Relaxed structures: CuTlF4

In CuTlF4, every Tl atom was replaced by Sc or Ga. Each began in the structure of CuTlF4, and the atoms and the lattice relaxed within its symmetry.

CuTlF4 (R-3m), spin-polarized, unstable to distortion according to a learned potential, relaxed in PBE (SIESTA):
{"group": "R-3m", "cell": {"a": 4.083, "c": 17.243}, "sites": [["Cu", "3a", 0, 0, 0], ["F", "6c", 0, 0, 0.1216], ["F", "6c", 0, 0, 0.3701], ["Tl", "3b", 0, 0, 0.5]]}

CuScF4 (R-3m), unstable to distortion according to a learned potential, relaxed in PBEsol (GPAW):
{"group": "R-3m", "cell": {"a": 3.667, "c": 17.847}, "sites": [["Cu", "3a", 0, 0, 0], ["F", "6c", 0, 0, 0.1393], ["F", "6c", 0, 0, 0.3871], ["Sc", "3b", 0, 0, 0.5]]}

CuScF4 (R-3m), unstable to distortion according to a learned potential, relaxed in PBE (SIESTA):
{"group": "R-3m", "cell": {"a": 3.746, "c": 18.191}, "sites": [["Cu", "3a", 0, 0, 0], ["F", "6c", 0, 0, 0.14], ["F", "6c", 0, 0, 0.3887], ["Sc", "3b", 0, 0, 0.5]]}

CuGaF4 (R-3m), spin-polarized, unstable to distortion according to a learned potential, relaxed in PBEsol (GPAW):
{"group": "R-3m", "cell": {"a": 3.614, "c": 17.24}, "sites": [["Cu", "3a", 0, 0, 0], ["F", "6c", 0, 0, 0.139], ["F", "6c", 0, 0, 0.3882], ["Ga", "3b", 0, 0, 0.5]]}

CuGaF4 (R-3m), spin-polarized, unstable to distortion according to a learned potential, relaxed in PBE (SIESTA):
{"group": "R-3m", "cell": {"a": 3.744, "c": 17.213}, "sites": [["Cu", "3a", 0, 0, 0], ["F", "6c", 0, 0, 0.1387], ["F", "6c", 0, 0, 0.389], ["Ga", "3b", 0, 0, 0.5]]}

CuScF4 (R-3m), held on the lattice of CuTlF4, relaxed in PBEsol (GPAW):
{"group": "R-3m", "cell": {"a": 4.014, "c": 16.651}, "sites": [["Cu", "3a", 0, 0, 0], ["F", "6c", 0, 0, 0.143], ["F", "6c", 0, 0, 0.3826], ["Sc", "3b", 0, 0, 0.5]]}

CuScF4 (R-3m), held on the lattice of CuTlF4, relaxed in PBE (SIESTA):
{"group": "R-3m", "cell": {"a": 4.087, "c": 17.206}, "sites": [["Cu", "3a", 0, 0, 0], ["F", "6c", 0, 0, 0.1428], ["F", "6c", 0, 0, 0.3855], ["Sc", "3b", 0, 0, 0.5]]}
